Tetragonal Ba4Ca3ScSb4 from first principles

This crystal was derived from BaCaSb (P4/nmm) by replacing 25% of the Ca by Sc in an ordered pattern.

The geometry is from PBEsol (420 eV cutoff) under symmetry constraints. Values from the hybrid HSE06, the machine-learned potential PET-OMat-S and r2SCAN follow a separate relaxation.

Computing times, on virtual CPUs of a shared AMD EPYC server
Method | k-points | One run
PBEsol | 5×5×5 | 57 s on 1 CPU
r2SCAN | 5×5×5 | 82 s on 1 CPU
HSE06 | 5×5×5 | 58 s on 12 CPUs
PET-OMat-S | n/a | under 1 s on 1 CPU
One run is the wall time to compute the 12-atom cell from scratch, at fixed geometry with those k-points, plus any analysis of its bands, orbitals and charges, which differs between methods.

HSE06 tends to make a metal's bands too wide and its moments too large, so a GGA is often nearer to measurement. The density of states is a broadened average over interpolated bands, and can be 20% or more from the value at the Fermi level itself. A review of the runs doubts the density of states, as the average over energy may be far from the value at the Fermi level itself, and can even change the other way.

Property | PBEsol | HSE06 | PET-OMat-S | r2SCAN
Formation energy (eV/atom) | −0.834 | −0.894 | −0.817 | −0.966
Volume per atom (Å³) | 34.52 | 36.09 | 36.84 | 36.11
Bulk modulus (GPa) | 31 | n/a | 28 | 31
Density of states within 0.4 eV of E_F (states/eV per atom) | 1.25 | 0.97 | n/a | 1.13
Shear modulus (GPa) | 8 | n/a | 15 | 10

It has no band gap in PBEsol. It has none in HSE06 either.

At 0 K, PBEsol finds no imaginary vibration at the zone centre, though HSE06 finds a vibration that is very soft or unstable. Its PBEsol energy of mixing from BaCaSb and BaScSb in the P4/nmm structure is +26 meV/atom.

The crystal is tetragonal (I-42m). Its primitive cell in POSCAR format:
Ba4Ca3ScSb4
1.0
-4.8542 4.8542 0
-4.8542 -4.8542 0
4.8542 0 8.789
Sc Ca Sb Ba
1 3 4 4
Direct
0 0 0
0.5 0.5 0
0 0.5 0
0.5 0 0
0.1253 0.1253 0.7727
0.6474 0.6474 0.7727
0.3526 0.8747 0.2273
0.8747 0.3526 0.2273
0.9279 0.9279 0.3587
0.4308 0.4308 0.3587
0.5692 0.0721 0.6413
0.0721 0.5692 0.6413